Relaxed structures: YbCuAl2

In YbCuAl2, one Yb atom in 9 (20-fold site) was replaced by Sc, Zr or Hf. All runs used one cell of 36 atoms, in which the atoms and the lattice relaxed.

YbCuAl2 (C2/m), relaxed in r2SCAN:
{"group": "C2/m", "cell": {"a": 9.375, "b": 5.414, "c": 8.944, "beta": 110.46}, "sites": [["Al", "4i", 0.0803, 0.5, 0.2398], ["Al", "8j", 0.1702, 0.2495, 0.7601], ["Cu", "2d", 0, 0.5, 0.5], ["Cu", "4i", 0.1655, 0.5, 0.9965], ["Yb", "2a", 0, 0, 0], ["Yb", "4i", 0.1442, 0, 0.4325]]}

Sc substituting for Yb (20-fold site) in YbCuAl2 (C2/m), 1 in 9, relaxed in r2SCAN:
{"group": "C2/m", "cell": {"a": 9.342, "b": 16.189, "c": 8.925, "beta": 110.42}, "sites": [["Al", "4i", 0.0782, 0.5, 0.2339], ["Al", "8j", 0.081, 0.166, 0.2415], ["Al", "8j", 0.1688, 0.0828, 0.7587], ["Al", "8j", 0.1703, 0.4167, 0.7583], ["Al", "8j", 0.172, 0.25, 0.7656], ["Cu", "2d", 0, 0.5, 0.5], ["Cu", "4h", 0, 0.1667, 0.5], ["Cu", "4i", 0.1777, 0.5, 0.9964], ["Cu", "8j", 0.1596, 0.1606, 0.9967], ["Sc", "2a", 0, 0, 0], ["Yb", "4g", 0, 0.3333, 0], ["Yb", "4i", 0.1452, 0, 0.4334], ["Yb", "8j", 0.1435, 0.333, 0.4314]]}

Sc substituting for Yb (20-fold site) in YbCuAl2 (C2/m), 1 in 9, relaxed in PBEsol:
{"group": "C2/m", "cell": {"a": 9.314, "b": 16.142, "c": 8.864, "beta": 110.52}, "sites": [["Al", "4i", 0.0778, 0.5, 0.2327], ["Al", "8j", 0.0817, 0.1662, 0.2434], ["Al", "8j", 0.1686, 0.0828, 0.757], ["Al", "8j", 0.1696, 0.4166, 0.7565], ["Al", "8j", 0.1725, 0.25, 0.7668], ["Cu", "2d", 0, 0.5, 0.5], ["Cu", "4h", 0, 0.1669, 0.5], ["Cu", "4i", 0.1808, 0.5, 0.9963], ["Cu", "8j", 0.158, 0.1591, 0.9967], ["Sc", "2a", 0, 0, 0], ["Yb", "4g", 0, 0.3334, 0], ["Yb", "4i", 0.1453, 0, 0.4335], ["Yb", "8j", 0.1432, 0.3329, 0.4308]]}

Zr substituting for Yb (20-fold site) in YbCuAl2 (C2/m), 1 in 9, relaxed in r2SCAN:
{"group": "C2/m", "cell": {"a": 9.329, "b": 16.169, "c": 8.91, "beta": 110.4}, "sites": [["Al", "4i", 0.0786, 0.5, 0.2355], ["Al", "8j", 0.0807, 0.1651, 0.241], ["Al", "8j", 0.1677, 0.0823, 0.7594], ["Al", "8j", 0.1716, 0.25, 0.7643], ["Al", "8j", 0.1719, 0.4172, 0.7587], ["Cu", "2d", 0, 0.5, 0.5], ["Cu", "4h", 0, 0.1664, 0.5], ["Cu", "4i", 0.1755, 0.5, 0.9963], ["Cu", "8j", 0.1606, 0.1615, 0.9969], ["Yb", "4g", 0, 0.3334, 0], ["Yb", "4i", 0.1447, 0, 0.4324], ["Yb", "8j", 0.1431, 0.333, 0.4302], ["Zr", "2a", 0, 0, 0]]}

Zr substituting for Yb (20-fold site) in YbCuAl2 (C2/m), 1 in 9, relaxed in PBEsol:
{"group": "C2/m", "cell": {"a": 9.302, "b": 16.12, "c": 8.85, "beta": 110.5}, "sites": [["Al", "4i", 0.0783, 0.5, 0.2343], ["Al", "8j", 0.0815, 0.1652, 0.2428], ["Al", "8j", 0.1674, 0.0823, 0.7577], ["Al", "8j", 0.1711, 0.417, 0.7569], ["Al", "8j", 0.1721, 0.25, 0.7654], ["Cu", "2d", 0, 0.5, 0.5], ["Cu", "4h", 0, 0.1666, 0.5], ["Cu", "4i", 0.1787, 0.5, 0.9962], ["Cu", "8j", 0.159, 0.16, 0.9969], ["Yb", "4g", 0, 0.3334, 0], ["Yb", "4i", 0.145, 0, 0.4327], ["Yb", "8j", 0.1428, 0.3328, 0.4296], ["Zr", "2a", 0, 0, 0]]}

Hf substituting for Yb (20-fold site) in YbCuAl2 (C2/m), 1 in 9, relaxed in r2SCAN:
{"group": "C2/m", "cell": {"a": 9.323, "b": 16.155, "c": 8.906, "beta": 110.4}, "sites": [["Al", "4i", 0.0777, 0.5, 0.2324], ["Al", "8j", 0.0811, 0.1652, 0.2421], ["Al", "8j", 0.1676, 0.0824, 0.7582], ["Al", "8j", 0.171, 0.417, 0.7575], ["Al", "8j", 0.1726, 0.25, 0.7672], ["Cu", "2d", 0, 0.5, 0.5], ["Cu", "4h", 0, 0.1662, 0.5], ["Cu", "4i", 0.1817, 0.5, 0.9963], ["Cu", "8j", 0.1576, 0.1585, 0.9968], ["Hf", "2a", 0, 0, 0], ["Yb", "4g", 0, 0.3333, 0], ["Yb", "4i", 0.145, 0, 0.4323], ["Yb", "8j", 0.1429, 0.3328, 0.4301]]}

Hf substituting for Yb (20-fold site) in YbCuAl2 (C2/m), 1 in 9, relaxed in PBEsol:
{"group": "C2/m", "cell": {"a": 9.298, "b": 16.112, "c": 8.847, "beta": 110.5}, "sites": [["Al", "4i", 0.0771, 0.5, 0.2306], ["Al", "8j", 0.082, 0.1655, 0.2442], ["Al", "8j", 0.1675, 0.0825, 0.7562], ["Al", "8j", 0.1699, 0.4168, 0.7554], ["Al", "8j", 0.1733, 0.25, 0.769], ["Cu", "2d", 0, 0.5, 0.5], ["Cu", "4h", 0, 0.1666, 0.5], ["Cu", "4i", 0.1854, 0.5, 0.9962], ["Cu", "8j", 0.1557, 0.1566, 0.9968], ["Hf", "2a", 0, 0, 0], ["Yb", "4g", 0, 0.3334, 0], ["Yb", "4i", 0.1453, 0, 0.4325], ["Yb", "8j", 0.1426, 0.3327, 0.4295]]}
